Relaxed structures: SnSi

In SnSi, one Sn atom in 16 was replaced by B, Ge or As. All runs used one cell of 32 atoms, in which the atoms and the lattice relaxed.

B substituting for Sn in SnSi (F-43m), 1 in 16, relaxed in PBEsol (GPAW):
{"group": "I-43m", "cell": {"a": 11.791}, "sites": [["B", "2a", 0, 0, 0], ["Si", "8c", 0.102, 0.102, 0.898], ["Si", "24g", 0.1247, 0.3714, 0.6286], ["Sn", "6b", 0, 0, 0.5], ["Sn", "24g", 0.0017, 0.2423, 0.7577]]}

Ge substituting for Sn in SnSi (F-43m), 1 in 16, relaxed in PBEsol (GPAW):
{"group": "I-43m", "cell": {"a": 11.931}, "sites": [["Ge", "2a", 0, 0, 0], ["Si", "8c", 0.1184, 0.1184, 0.8816], ["Si", "24g", 0.1247, 0.3739, 0.6261], ["Sn", "6b", 0, 0, 0.5], ["Sn", "24g", 0.0002, 0.2478, 0.2478]]}
